Computed properties of NaBaAgSnSe4 (I-4)

The starting structure is a calculated one from the Open Quantum Materials Database.

r2SCAN: meta-GGA DFT (our DFT code), gave the structure
HSE06: hybrid DFT (our DFT code), relaxed for itself
PBEsol: plane-wave DFT (our DFT code), relaxed for itself
PBEsol+SOC: plane-wave DFT (VASP), at the r2SCAN geometry

Computing times, on virtual CPUs of a shared AMD EPYC server
Method | k-points | One run
r2SCAN (our DFT code) | 7×7×7 | 3.1 min on 1 CPU
PBEsol (our DFT code) | 7×7×7 | 1.9 min on 1 CPU
PBEsol+SOC (VASP) | 7×7×7 | not given
TM (VASP) | 7×7×7 | not given
r2SCAN+rVV10 (our DFT code) | 7×7×7 | 90 s on 1 CPU
HSE06 (our DFT code) | 7×7×7 | 74 s on 12 CPUs
HISS (our DFT code) | 7×7×7 | 94 s on 12 CPUs
One run is the wall time to compute the 8-atom cell from scratch, at fixed geometry with those k-points, plus any analysis of its bands, orbitals and charges, which differs between methods.

data_NaBaAgSnSe4
_symmetry_space_group_name_H-M 'I-4'
_symmetry_Int_Tables_number 82
_cell_length_a 7.461
_cell_length_b 7.461
_cell_length_c 8.4
_cell_angle_alpha 90
_cell_angle_beta 90
_cell_angle_gamma 90
loop_
_atom_site_label
_atom_site_fract_x
_atom_site_fract_y
_atom_site_fract_z
Na1 0 0 0
Se1 0.2071 0.31 0.0798
Ag1 0 0 0.5
Sn1 0 0.5 0.25
Ba1 0.5 0 0.25

Ag has 4 Se at 2.69 Å; Sn has 4 Se at 2.54 Å.

Band gap (eV): r2SCAN gives 1.19, HSE06 gives 1.70, PBEsol gives 0.63, PBEsol+SOC gives 0.68
Formation energy (eV/atom): r2SCAN gives −1.101, HSE06 gives −1.067, PBEsol gives −0.911
Volume per atom (Å³): r2SCAN gives 29.22, HSE06 gives 29.39, PBEsol gives 28.13
Harmonic-mean electron mass (m_e): r2SCAN gives 0.258, HSE06 gives 0.237, PBEsol+SOC gives 0.199
Harmonic-mean hole mass (m_e): r2SCAN gives 0.88, HSE06 gives 0.78, PBEsol+SOC gives 0.90
Highest TO phonon at Γ (cm⁻¹): r2SCAN gives 235, PBEsol gives 229

In r2SCAN the gap is indirect; the valence edge is mainly Se p and Ag d. The hybrid HISS in our DFT code disagrees on the band gap, giving 2.17 eV.

At 0 K, r2SCAN finds no imaginary vibration at the zone centre, though the machine-learned potential SevenNet-0 finds a vibration that is very soft or unstable.